Crystal record: Rb2Na2SSe (P4mm)

This crystal was built from Cs2Na2SSe (P4mm; itself made from CsNaS by substitution) by replacing Cs by Rb.

How was it computed?
We optimised the atoms and lattice with plane-wave PBEsol in VASP, keeping the symmetry. We then ran G0W0@PBE (ABINIT) on the result. For comparison we relaxed it with the machine-learned potential PET-OMAD-S.

The G0W0@PBE gap is rough, as its k-mesh is coarse. The formation energy's elemental references include the S8 molecule.

Where are the atoms?
The crystal is tetragonal (P4mm). Its primitive cell in extended XYZ format, in Å:
6
Lattice="-4.7329 0 0 0 4.7329 0 0 0 -7.6988" pbc="T T T"
Na -2.366 0 -0.053
Na 0 2.366 -0.053
S 0 0 -1.606
Se -2.366 2.366 -6.067
Rb -2.366 2.366 -2.664
Rb 0 0 -4.955

What is known of its stability?
At 0 K, PBEsol finds no imaginary vibration at the zone centre.

What does the calculation predict?
Property | Method and value
Band gap (eV) | PBEsol gives 2.11, G0W0@PBE gives 3.71
Formation energy (eV/atom) | PBEsol gives −1.080, PET-OMAD-S gives −1.082
Volume per atom (Å³) | PBEsol gives 28.74, PET-OMAD-S gives 28.81
Mean static permittivity | PBEsol gives 8.6
Bulk modulus (GPa) | PBEsol gives 23, PET-OMAD-S gives 22
Harmonic-mean electron mass (m_e) | PBEsol gives 0.250

In PBEsol the gap is indirect; the valence edge is mainly Se p and S p; the conduction edge is mainly Rb s, Na s, Se s and S s. Local-orbital PBE+D3(BJ) in the program CP2K has no result, as it failed a test of convergence.

Computing times, on virtual CPUs of a shared server
Method | k-points | One run
PBEsol (VASP) | 6×6×4 | not given
r2SCAN (GPAW) | 6×6×4 | 68 s on 4 CPUs
G0W0@PBE (ABINIT) | 3×3×2 | not given
PET-OMAD-S | n/a | under 1 s on 1 CPU
One run is the wall time to compute the 6-atom cell from scratch, at fixed geometry with those k-points, plus any analysis of its bands, orbitals and charges, which differs between methods.